Relaxed structures: MoP

In MoP, one Mo atom in 27 was replaced by Zn or Ru. All runs used one cell of 54 atoms, in which the atoms and the lattice relaxed.

MoP (P-6m2), relaxed in r2SCAN+SOC:
{"group": "P-6m2", "cell": {"a": 3.235, "c": 3.181}, "sites": [["Mo", "1e", "2/3", "1/3", 0], ["P", "1b", 0, 0, 0.5]]}

Zn substituting for Mo in MoP (P-6m2), 1 in 27, relaxed in r2SCAN:
{"group": "P-6m2", "cell": {"a": 9.731, "c": 9.542}, "sites": [["Mo", "1c", "1/3", "2/3", 0], ["Mo", "1e", "2/3", "1/3", 0], ["Mo", "2g", 0, 0, 0.3331], ["Mo", "2h", "1/3", "2/3", 0.3343], ["Mo", "2i", "2/3", "1/3", 0.333], ["Mo", "6l", 0.0004, 0.3351, 0], ["Mo", "12o", 0.3353, 0.0003, 0.3337], ["P", "3k", 0.1107, 0.5554, 0.5], ["P", "3k", 0.1126, 0.2251, 0.5], ["P", "3k", 0.4455, 0.2228, 0.5], ["P", "6n", 0.1128, 0.5564, 0.1675], ["P", "6n", 0.1131, 0.2261, 0.1725], ["P", "6n", 0.444, 0.222, 0.1654], ["Zn", "1a", 0, 0, 0]]}

Zn substituting for Mo in MoP (P-6m2), 1 in 27, relaxed in PBEsol:
{"group": "P-6m2", "cell": {"a": 9.64, "c": 9.522}, "sites": [["Mo", "1c", "1/3", "2/3", 0], ["Mo", "1e", "2/3", "1/3", 0], ["Mo", "2g", 0, 0, 0.3335], ["Mo", "2h", "1/3", "2/3", 0.3344], ["Mo", "2i", "2/3", "1/3", 0.333], ["Mo", "6l", 0.0005, 0.335, 0], ["Mo", "12o", 0.335, 0.0003, 0.3337], ["P", "3k", 0.1105, 0.5552, 0.5], ["P", "3k", 0.1125, 0.2251, 0.5], ["P", "3k", 0.4453, 0.2226, 0.5], ["P", "6n", 0.1126, 0.2253, 0.1716], ["P", "6n", 0.1128, 0.5564, 0.1676], ["P", "6n", 0.444, 0.222, 0.1656], ["Zn", "1a", 0, 0, 0]]}

Zn substituting for Mo in MoP (P-6m2), 1 in 27, relaxed in HSE06:
{"group": "P-6m2", "cell": {"a": 9.63, "c": 9.519}, "sites": [["Mo", "1c", "1/3", "2/3", 0], ["Mo", "1e", "2/3", "1/3", 0], ["Mo", "2g", 0, 0, 0.3331], ["Mo", "2h", "1/3", "2/3", 0.3344], ["Mo", "2i", "2/3", "1/3", 0.3329], ["Mo", "6l", 0.0005, 0.3352, 0], ["Mo", "12o", 0.3356, 0.0005, 0.3339], ["P", "3k", 0.1107, 0.5554, 0.5], ["P", "3k", 0.1127, 0.2255, 0.5], ["P", "3k", 0.4459, 0.223, 0.5], ["P", "6n", 0.113, 0.5565, 0.1677], ["P", "6n", 0.1134, 0.2268, 0.1732], ["P", "6n", 0.4439, 0.222, 0.1652], ["Zn", "1a", 0, 0, 0]]}

Ru substituting for Mo in MoP (P-6m2), 1 in 27, relaxed in r2SCAN:
{"group": "P-6m2", "cell": {"a": 9.716, "c": 9.511}, "sites": [["Mo", "1c", "1/3", "2/3", 0], ["Mo", "1e", "2/3", "1/3", 0], ["Mo", "2g", 0, 0, 0.33], ["Mo", "2h", "1/3", "2/3", 0.3338], ["Mo", "2i", "2/3", "1/3", 0.3333], ["Mo", "6l", 0.3349, 0, 0], ["Mo", "12o", 0.0001, 0.3333, 0.333], ["P", "3k", 0.1105, 0.5553, 0.5], ["P", "3k", 0.1111, 0.2223, 0.5], ["P", "3k", 0.4446, 0.2223, 0.5], ["P", "6n", 0.1117, 0.2234, 0.1664], ["P", "6n", 0.1121, 0.556, 0.1675], ["P", "6n", 0.4447, 0.2223, 0.1663], ["Ru", "1a", 0, 0, 0]]}

Ru substituting for Mo in MoP (P-6m2), 1 in 27, relaxed in PBEsol:
{"group": "P-6m2", "cell": {"a": 9.632, "c": 9.486}, "sites": [["Mo", "1c", "1/3", "2/3", 0], ["Mo", "1e", "2/3", "1/3", 0], ["Mo", "2g", 0, 0, 0.3303], ["Mo", "2h", "1/3", "2/3", 0.3333], ["Mo", "2i", "2/3", "1/3", 0.3339], ["Mo", "6l", 0.0001, 0.335, 0], ["Mo", "12o", 0.3332, 0.0001, 0.333], ["P", "3k", 0.2222, 0.1111, 0.5], ["P", "3k", 0.2223, 0.4446, 0.5], ["P", "3k", 0.5552, 0.1104, 0.5], ["P", "6n", 0.2223, 0.4447, 0.1664], ["P", "6n", 0.2233, 0.1116, 0.1661], ["P", "6n", 0.5561, 0.1121, 0.1675], ["Ru", "1a", 0, 0, 0]]}

Ru substituting for Mo in MoP (P-6m2), 1 in 27, relaxed in r2SCAN+SOC:
{"group": "P-6m2", "cell": {"a": 9.715, "c": 9.513}, "sites": [["Mo", "1c", "1/3", "2/3", 0], ["Mo", "1e", "2/3", "1/3", 0], ["Mo", "2g", 0, 0, 0.33], ["Mo", "2h", "1/3", "2/3", 0.3338], ["Mo", "2i", "2/3", "1/3", 0.3333], ["Mo", "6l", 0.3348, 0, 0], ["Mo", "12o", 0.0001, 0.3333, 0.333], ["P", "3k", 0.1105, 0.5553, 0.5], ["P", "3k", 0.1111, 0.2223, 0.5], ["P", "3k", 0.4446, 0.2223, 0.5], ["P", "6n", 0.1117, 0.2234, 0.1665], ["P", "6n", 0.1121, 0.556, 0.1674], ["P", "6n", 0.4447, 0.2223, 0.1663], ["Ru", "1a", 0, 0, 0]]}

Ru substituting for Mo in MoP (P-6m2), 1 in 27, relaxed in HSE06:
{"group": "P-6m2", "cell": {"a": 9.616, "c": 9.483}, "sites": [["Mo", "1c", "1/3", "2/3", 0], ["Mo", "1e", "2/3", "1/3", 0], ["Mo", "2g", 0, 0, 0.3297], ["Mo", "2h", "1/3", "2/3", 0.3338], ["Mo", "2i", "2/3", "1/3", 0.3333], ["Mo", "6l", 0.0002, 0.3349, 0], ["Mo", "12o", 0.3333, 0.0001, 0.333], ["P", "3k", 0.1104, 0.5552, 0.5], ["P", "3k", 0.1112, 0.2225, 0.5], ["P", "3k", 0.4447, 0.2224, 0.5], ["P", "6n", 0.1118, 0.2237, 0.1666], ["P", "6n", 0.1122, 0.5561, 0.1677], ["P", "6n", 0.4448, 0.2224, 0.1662], ["Ru", "1a", 0, 0, 0]]}
